Relaxed structures: La2PtAl

In La2PtAl, every La atom was replaced by Sr, Y or Lu. Each began in the structure of La2PtAl, and the atoms and the lattice relaxed within its symmetry.

La2PtAl (Amm2), relaxed in BEEF-vdW (VASP):
{"group": "Amm2", "cell": {"a": 4.345, "b": 4.615, "c": 10.928}, "sites": [["Al", "2b", 0.5, 0, 0.4121], ["La", "2a", 0, 0, 0.9991], ["La", "2b", 0.5, 0, 0.7068], ["Pt", "2a", 0, 0, 0.2786]]}

La2PtAl (Amm2), relaxed in r2SCAN (our DFT code):
{"group": "Amm2", "cell": {"a": 4.374, "b": 4.726, "c": 10.505}, "sites": [["Al", "2b", 0.5, 0, 0.4059], ["La", "2a", 0, 0, 0.0014], ["La", "2b", 0.5, 0, 0.7066], ["Pt", "2a", 0, 0, 0.2826]]}

La2PtAl (Amm2), relaxed in HSE06 (our DFT code):
{"group": "Amm2", "cell": {"a": 4.416, "b": 4.717, "c": 10.466}, "sites": [["Al", "2b", 0.5, 0, 0.4046], ["La", "2a", 0, 0, 0.0012], ["La", "2b", 0.5, 0, 0.7063], ["Pt", "2a", 0, 0, 0.2844]]}

La2PtAl (Amm2), relaxed in rev-vdW-DF2 (CP2K) (doubtful: it relaxed to a cell whose proportions differ from the given one's by over 8%):
{"group": "Amm2", "cell": {"a": 4.033, "b": 4.707, "c": 11.379}, "sites": [["Al", "2b", 0.5, 0, 0.4119], ["La", "2a", 0, 0, 0.0023], ["La", "2b", 0.5, 0, 0.7109], ["Pt", "2a", 0, 0, 0.2715]]}

Sr2PtAl (Amm2), relaxed in BEEF-vdW (VASP):
{"group": "Amm2", "cell": {"a": 4.403, "b": 4.783, "c": 11.609}, "sites": [["Al", "2b", 0.5, 0, 0.4002], ["Pt", "2a", 0, 0, 0.2956], ["Sr", "2a", 0, 0, 0.9947], ["Sr", "2b", 0.5, 0, 0.7062]]}

Sr2PtAl (Amm2), relaxed in r2SCAN (our DFT code):
{"group": "Amm2", "cell": {"a": 4.383, "b": 4.821, "c": 11.368}, "sites": [["Al", "2b", 0.5, 0, 0.3964], ["Pt", "2a", 0, 0, 0.2982], ["Sr", "2a", 0, 0, 0.9961], ["Sr", "2b", 0.5, 0, 0.7059]]}

Sr2PtAl (Amm2), relaxed in HSE06 (our DFT code):
{"group": "Amm2", "cell": {"a": 4.335, "b": 4.869, "c": 11.49}, "sites": [["Al", "2b", 0.5, 0, 0.3965], ["Pt", "2a", 0, 0, 0.2967], ["Sr", "2a", 0, 0, 0.9969], ["Sr", "2b", 0.5, 0, 0.7065]]}

Y2PtAl (Amm2), relaxed in PBEsol (our DFT code):
{"group": "Amm2", "cell": {"a": 3.883, "b": 4.272, "c": 11.06}, "sites": [["Al", "2b", 0.5, 0, 0.4165], ["Pt", "2a", 0, 0, 0.266], ["Y", "2a", 0, 0, 0.0035], ["Y", "2b", 0.5, 0, 0.7107]]}

Y2PtAl (Amm2), relaxed in BEEF-vdW (VASP):
{"group": "Amm2", "cell": {"a": 3.974, "b": 4.31, "c": 11.12}, "sites": [["Al", "2b", 0.5, 0, 0.4186], ["Pt", "2a", 0, 0, 0.2671], ["Y", "2a", 0, 0, 0.0017], ["Y", "2b", 0.5, 0, 0.7092]]}

Y2PtAl (Amm2), relaxed in r2SCAN (our DFT code):
{"group": "Amm2", "cell": {"a": 3.928, "b": 4.302, "c": 11.204}, "sites": [["Al", "2b", 0.5, 0, 0.4152], ["Pt", "2a", 0, 0, 0.2671], ["Y", "2a", 0, 0, 0.0033], ["Y", "2b", 0.5, 0, 0.7111]]}

Y2PtAl (Amm2), relaxed in HSE06 (our DFT code):
{"group": "Amm2", "cell": {"a": 3.92, "b": 4.282, "c": 11.311}, "sites": [["Al", "2b", 0.5, 0, 0.4146], ["Pt", "2a", 0, 0, 0.2671], ["Y", "2a", 0, 0, 0.0038], ["Y", "2b", 0.5, 0, 0.7111]]}

Lu2PtAl (Amm2), relaxed in BEEF-vdW (VASP):
{"group": "Amm2", "cell": {"a": 3.9, "b": 4.256, "c": 10.877}, "sites": [["Al", "2b", 0.5, 0, 0.4204], ["Lu", "2a", 0, 0, 0.0028], ["Lu", "2b", 0.5, 0, 0.7081], ["Pt", "2a", 0, 0, 0.2653]]}

Lu2PtAl (Amm2), relaxed in HSE06 (our DFT code):
{"group": "Amm2", "cell": {"a": 3.869, "b": 4.243, "c": 10.98}, "sites": [["Al", "2b", 0.5, 0, 0.4164], ["Lu", "2a", 0, 0, 0.0051], ["Lu", "2b", 0.5, 0, 0.709], ["Pt", "2a", 0, 0, 0.266]]}

Y2PtAl (Amm2), held on the lattice of La2PtAl, relaxed in PBEsol (our DFT code):
{"group": "Amm2", "cell": {"a": 4.242, "b": 4.598, "c": 10.628}, "sites": [["Al", "2b", 0.5, 0, 0.4104], ["Pt", "2a", 0, 0, 0.2748], ["Y", "2a", 0, 0, 0.9994], ["Y", "2b", 0.5, 0, 0.712]]}

Y2PtAl (Amm2), held on the lattice of La2PtAl, relaxed in BEEF-vdW (VASP):
{"group": "Amm2", "cell": {"a": 4.35, "b": 4.616, "c": 10.914}, "sites": [["Al", "2b", 0.5, 0, 0.4129], ["Pt", "2a", 0, 0, 0.2751], ["Y", "2a", 0, 0, 0.9972], ["Y", "2b", 0.5, 0, 0.7115]]}

Y2PtAl (Amm2), held on the lattice of La2PtAl, relaxed in r2SCAN (our DFT code):
{"group": "Amm2", "cell": {"a": 4.374, "b": 4.726, "c": 10.505}, "sites": [["Al", "2b", 0.5, 0, 0.4057], ["Pt", "2a", 0, 0, 0.2798], ["Y", "2a", 0, 0, 0.9988], ["Y", "2b", 0.5, 0, 0.7123]]}

Y2PtAl (Amm2), held on the lattice of La2PtAl, relaxed in HSE06 (our DFT code):
{"group": "Amm2", "cell": {"a": 4.416, "b": 4.717, "c": 10.466}, "sites": [["Al", "2b", 0.5, 0, 0.4041], ["Pt", "2a", 0, 0, 0.2819], ["Y", "2a", 0, 0, 0.9988], ["Y", "2b", 0.5, 0, 0.7118]]}
